Relaxed structures: Hf3ZrS6Se2

One point defect at a time was put into Hf3ZrS6Se2: Se-on-S antisite (site 4 of 6); S-on-Se antisite (site 2 of 2). The perfect cell has 24 atoms. Its lattice was held, and the atoms relaxed.

A neutral Se-on-S antisite (site 4 of 6) in Hf3ZrS6Se2 (Cm), 24-atom cell, relaxed in PBE+D3(BJ) (VASP):
24
Lattice="-1.5908 -3.6399 6.0853 -1.5908 3.6399 6.0853 -10.53 1.82 -5.9772" pbc="T T T"
Hf -10.524 1.819 -5.962
Hf -11.307 0.001 -2.914
Hf -11.321 3.64 -2.921
Se -10.01 1.824 -1.497
Se -4.38 1.819 -0.066
Hf -12.114 1.822 0.123
S -7.607 0.002 0.204
S -11.002 0 1.501
S -10.995 3.64 1.499
Se -2.092 -0.006 1.642
Hf -6.484 1.82 1.576
S -5.337 0.001 2.928
S -5.337 3.638 2.929
S -8.411 -1.82 3.197
S -8.424 1.819 3.186
Zr -7.296 0.011 4.587
Se -11.6 1.817 4.589
Zr -7.296 3.628 4.587
S -2.695 -1.82 4.72
S -2.703 1.821 4.722
S -6.144 1.82 5.987
S -9.197 -0.003 6.289
Se -3.683 0.007 7.727
Hf -8.05 1.82 7.651

A neutral S-on-Se antisite (site 2 of 2) in Hf3ZrS6Se2 (Cm), 24-atom cell, relaxed in PBE+D3(BJ) (VASP):
24
Lattice="-1.5908 -3.6399 6.0853 -1.5908 3.6399 6.0853 -10.53 1.82 -5.9772" pbc="T T T"
Se -10.033 1.82 -1.514
S -4.522 1.817 -0.074
Hf -0.036 0 0.003
S -7.589 0 0.221
S -11.022 0.004 1.479
S -11.021 3.637 1.479
Hf -6.446 -1.819 1.58
Hf -6.446 1.819 1.58
S -1.949 0 1.664
S -5.305 -0.001 2.945
S -5.313 3.64 2.946
Hf -0.822 -1.807 3.029
Hf -0.823 1.807 3.028
S -8.385 -1.818 3.218
S -8.384 1.818 3.218
Zr -7.248 0 4.617
Se -11.637 1.82 4.565
Zr -7.252 3.639 4.617
S -2.729 -1.82 4.7
S -2.729 1.82 4.7
S -6.113 1.823 6.012
Hf -1.603 0 6.083
S -9.175 0 6.305
Se -3.714 0 7.703
